Relaxed structures: MgCdCl4

A uniaxial stress strained a sheet of MgCdCl4 in its plane, at right angles to a shortest lattice vector. Positive strain is tensile. The atoms and the rest of the lattice relaxed, so that the only stress is the imposed one.

A sheet of MgCdCl4, -2% uniaxial strain in its plane, at right angles to a shortest lattice vector, relaxed in PBEsol (Quantum ESPRESSO):
12
Lattice="7.3067 0 0 0 6.4699 0 0 0 15.8693" pbc="T T F"
Cl 2.663 2.641 6.499
Cl 6.467 2.757 6.534
Cl 4.644 5.876 6.499
Cl 0.84 5.991 6.534
Mg 0.892 1.617 7.935
Cd 4.583 1.617 7.935
Cd 2.724 4.852 7.935
Mg 6.415 4.852 7.935
Cl 6.467 0.478 9.335
Cl 0.84 3.713 9.335
Cl 2.663 0.594 9.37
Cl 4.644 3.829 9.37

A sheet of MgCdCl4, -1% uniaxial strain in its plane, at right angles to a shortest lattice vector, relaxed in PBEsol (Quantum ESPRESSO):
12
Lattice="7.3812 0 0 0 6.4504 0 0 0 15.8693" pbc="T T F"
Cl 2.69 2.631 6.507
Cl 6.534 2.744 6.539
Cl 4.692 5.856 6.507
Cl 0.848 5.969 6.539
Mg 0.9 1.613 7.935
Cd 4.63 1.613 7.935
Cd 2.751 4.838 7.935
Mg 6.481 4.838 7.935
Cl 6.534 0.481 9.33
Cl 0.848 3.707 9.33
Cl 2.69 0.594 9.363
Cl 4.692 3.82 9.363

A sheet of MgCdCl4, +1% uniaxial strain in its plane, at right angles to a shortest lattice vector, relaxed in PBEsol (Quantum ESPRESSO):
12
Lattice="7.5304 0 0 0 6.4096 0 0 0 15.8693" pbc="T T F"
Cl 2.743 2.612 6.521
Cl 6.667 2.719 6.549
Cl 4.787 5.817 6.521
Cl 0.864 5.924 6.549
Mg 0.916 1.602 7.935
Cd 4.726 1.602 7.935
Cd 2.805 4.807 7.935
Mg 6.615 4.807 7.935
Cl 6.667 0.486 9.32
Cl 2.743 0.593 9.348
Cl 0.864 3.69 9.32
Cl 4.787 3.798 9.348

A sheet of MgCdCl4, +2% uniaxial strain in its plane, at right angles to a shortest lattice vector, relaxed in PBEsol (Quantum ESPRESSO):
12
Lattice="7.6049 0 0 0 6.3897 0 0 0 15.8693" pbc="T T F"
Cl 2.77 2.603 6.528
Cl 4.835 5.798 6.528
Cl 6.733 2.708 6.554
Cl 0.872 5.903 6.554
Mg 0.923 1.597 7.935
Cd 4.773 1.597 7.935
Cd 2.832 4.792 7.935
Mg 6.682 4.792 7.935
Cl 6.733 0.487 9.316
Cl 2.77 0.592 9.341
Cl 0.872 3.682 9.316
Cl 4.835 3.787 9.341

A sheet of MgCdCl4, +2% uniaxial strain in its plane, at right angles to a shortest lattice vector, other dimensions held, relaxed in PBEsol (Quantum ESPRESSO):
12
Lattice="7.6049 0 0 0 6.4279 0 0 0 15.8693" pbc="T T F"
Cl 2.77 2.621 6.534
Cl 4.835 5.835 6.534
Cl 6.732 2.725 6.558
Cl 0.873 5.939 6.558
Mg 0.923 1.607 7.935
Cd 4.773 1.607 7.935
Cd 2.832 4.821 7.935
Mg 6.682 4.821 7.935
Cl 6.732 0.489 9.311
Cl 2.77 0.593 9.335
Cl 0.873 3.703 9.311
Cl 4.835 3.807 9.335
